Relaxed structures: Au3CuIn2

In Au3CuIn2, every Au atom was replaced by Co, Ni or Pd. Each began in the structure of Au3CuIn2, and the atoms and the lattice relaxed within its symmetry.

Ni3CuIn2 (P3m1), held on the lattice of Au3CuIn2, spin-polarized, relaxed in PBEsol (doubtful: a control may not isolate what it is meant to, or may not be quite as described):
{"group": "P3m1", "cell": {"a": 3.158, "c": 12.582}, "sites": [["Cu", "1b", "1/3", "2/3", 0.6439], ["In", "1b", "1/3", "2/3", 0.9277], ["In", "1c", "2/3", "1/3", 0.3634], ["Ni", "1b", "1/3", "2/3", 0.2087], ["Ni", "1c", "2/3", "1/3", 0.0832], ["Ni", "1c", "2/3", "1/3", 0.773]]}
